Relaxed structures: InGa3O6

One point defect at a time was put into InGa3O6: O vacancy (site 4 of 6); O vacancy (site 6 of 6). The perfect cell has 30 atoms. Its lattice was held, and the atoms relaxed.

A neutral O vacancy (site 4 of 6) in InGa3O6 (Cm), 30-atom cell, relaxed in PBEsol (VASP):
29
Lattice="-1.377 3.1406 5.7799 -4.9223 1.5703 -5.8268 -6.2993 -4.7109 -0.0469" pbc="T T T"
O -5.374 0 -4.35
Ga -9.884 -1.576 -4.093
O -9.833 -0.063 -2.682
O -3.56 1.63 -2.653
In -7.742 -3.058 -2.04
In -7.757 0 -1.907
O -5.713 3.142 -1.469
O -5.68 0 -1.448
Ga -4.758 -1.584 -1.18
Ga -11.046 -0.016 -1.229
Ga -4.751 1.582 -1.178
O -8.328 -1.571 -0.626
O -1.98 0.077 -0.609
O -8.246 1.549 -0.53
O -10.741 0.02 0.602
O -4.428 1.569 0.635
O -4.424 -1.608 0.651
Ga -7.727 -1.546 1.102
Ga -1.429 -0.023 1.131
Ga -7.849 1.556 1.324
O -6.82 -3.139 1.422
O -6.727 -0.017 1.443
Ga -4.791 0.001 1.753
Ga -4.807 3.128 1.754
O -9.13 -1.577 2.338
O -2.819 -0.014 2.399
O -4.943 1.557 3.158
In -2.883 1.567 3.958
O -7.074 -0.018 4.349

A neutral O vacancy (site 6 of 6) in InGa3O6 (Cm), 30-atom cell, relaxed in PBEsol (VASP):
29
Lattice="-1.377 3.1406 5.7799 -4.9223 1.5703 -5.8268 -6.2993 -4.7109 -0.0469" pbc="T T T"
O -5.325 0.045 -4.375
Ga -9.796 -1.392 -3.834
O -7.745 -1.56 -3.45
O -3.565 1.624 -2.742
O -9.899 0.012 -2.533
In -7.77 -3.151 -1.949
In -7.799 0.016 -1.887
O -5.714 -0.078 -1.494
O -5.761 3.094 -1.536
Ga -4.807 1.518 -1.281
Ga -4.783 -1.669 -1.16
Ga -11.048 -0.115 -0.936
O -8.25 -1.59 -0.602
O -2.031 0.016 -0.574
O -8.289 1.58 -0.567
O -4.477 1.547 0.557
O -4.522 -1.567 0.691
Ga -7.647 -1.559 1.119
Ga -1.409 0.013 1.148
Ga -7.658 1.61 1.143
O -6.725 -3.147 1.429
Ga -4.706 3.276 1.438
O -6.748 0.022 1.484
Ga -4.803 0.06 1.792
O -9.145 -1.545 2.261
O -2.814 -0.011 2.379
O -4.959 1.488 3.183
In -2.919 1.581 3.887
O -7.105 -0.117 4.433
